Relaxed structures: TiSnSe4

In TiSnSe4, every Sn atom was replaced by Zr, Mo or Hf. Each began in the structure of TiSnSe4, and the atoms and the lattice relaxed within its symmetry.

TiSnSe4 (Imma), relaxed in r2SCAN (VASP):
{"group": "Imma", "cell": {"a": 7.267, "b": 7.725, "c": 10.802}, "sites": [["Se", "8h", 0, 0.0141, 0.2453], ["Se", "8i", 0.2407, 0.25, 0.0086], ["Sn", "4b", 0, 0, 0.5], ["Ti", "4c", 0.25, 0.25, 0.25]]}

TiSnSe4 (Imma), relaxed in PBE+rVV10L (VASP):
{"group": "Imma", "cell": {"a": 7.1, "b": 7.771, "c": 10.865}, "sites": [["Se", "8h", 0, 0.0104, 0.2441], ["Se", "8i", 0.2297, 0.25, 0.011], ["Sn", "4b", 0, 0, 0.5], ["Ti", "4c", 0.25, 0.25, 0.25]]}

TiSnSe4 (Imma), relaxed in PBE (CP2K):
{"group": "Imma", "cell": {"a": 7.184, "b": 7.964, "c": 10.983}, "sites": [["Se", "8h", 0, 0.0169, 0.245], ["Se", "8i", 0.2326, 0.25, 0.0133], ["Sn", "4b", 0, 0, 0.5], ["Ti", "4c", 0.25, 0.25, 0.25]]}

TiZrSe4 (Imma), relaxed in r2SCAN (VASP):
{"group": "Imma", "cell": {"a": 7.341, "b": 7.631, "c": 10.563}, "sites": [["Se", "8h", 0, 0.0127, 0.2536], ["Se", "8i", 0.2429, 0.25, 0.4949], ["Ti", "4c", 0.25, 0.25, 0.25], ["Zr", "4a", 0, 0, 0]]}

TiZrSe4 (Imma), relaxed in PBEsol (GPAW):
{"group": "Imma", "cell": {"a": 7.174, "b": 7.461, "c": 10.325}, "sites": [["Se", "8h", 0, 0.0064, 0.2569], ["Se", "8i", 0.2359, 0.25, 0.4984], ["Ti", "4c", 0.25, 0.25, 0.25], ["Zr", "4a", 0, 0, 0]]}

TiZrSe4 (Imma), relaxed in PBE+rVV10L (VASP):
{"group": "Imma", "cell": {"a": 7.272, "b": 7.554, "c": 10.456}, "sites": [["Se", "8h", 0, 0.0077, 0.2562], ["Se", "8i", 0.2377, 0.25, 0.4977], ["Ti", "4c", 0.25, 0.25, 0.25], ["Zr", "4a", 0, 0, 0]]}

TiZrSe4 (Imma), relaxed in PBE (CP2K):
{"group": "Imma", "cell": {"a": 7.342, "b": 7.642, "c": 10.579}, "sites": [["Se", "8h", 0, 0.0109, 0.2541], ["Se", "8i", 0.2414, 0.25, 0.4958], ["Ti", "4c", 0.25, 0.25, 0.25], ["Zr", "4a", 0, 0, 0]]}

TiMoSe4 (Imma), unstable to distortion according to a learned potential, relaxed in PBEsol (GPAW):
{"group": "Imma", "cell": {"a": 6.789, "b": 7.195, "c": 9.826}, "sites": [["Mo", "4c", 0.25, 0.25, 0.25], ["Se", "8h", 0, 0.0113, 0.7574], ["Se", "8i", 0.2373, 0.25, 0.9914], ["Ti", "4b", 0, 0, 0.5]]}

TiMoSe4 (Imma), unstable to distortion according to a learned potential, relaxed in PBE+rVV10L (VASP):
{"group": "Imma", "cell": {"a": 6.876, "b": 7.285, "c": 9.959}, "sites": [["Mo", "4c", 0.25, 0.25, 0.25], ["Se", "8h", 0, 0.0097, 0.7565], ["Se", "8i", 0.2391, 0.25, 0.9924], ["Ti", "4b", 0, 0, 0.5]]}

TiMoSe4 (Imma), unstable to distortion according to a learned potential, relaxed in PBE (CP2K):
{"group": "Imma", "cell": {"a": 6.967, "b": 7.358, "c": 10.108}, "sites": [["Mo", "4c", 0.25, 0.25, 0.25], ["Se", "8h", 0, 0.0063, 0.7543], ["Se", "8i", 0.2423, 0.25, 0.9953], ["Ti", "4b", 0, 0, 0.5]]}

TiHfSe4 (Imma), relaxed in PBE+rVV10L (VASP):
{"group": "Imma", "cell": {"a": 7.27, "b": 7.504, "c": 10.421}, "sites": [["Hf", "4a", 0, 0, 0], ["Se", "8h", 0, 0.0059, 0.2551], ["Se", "8i", 0.2398, 0.25, 0.4985], ["Ti", "4c", 0.25, 0.25, 0.25]]}

TiHfSe4 (Imma), relaxed in PBE (CP2K):
{"group": "Imma", "cell": {"a": 7.328, "b": 7.571, "c": 10.513}, "sites": [["Hf", "4a", 0, 0, 0], ["Se", "8h", 0, 0.0082, 0.2533], ["Se", "8i", 0.2432, 0.25, 0.4974], ["Ti", "4c", 0.25, 0.25, 0.25]]}
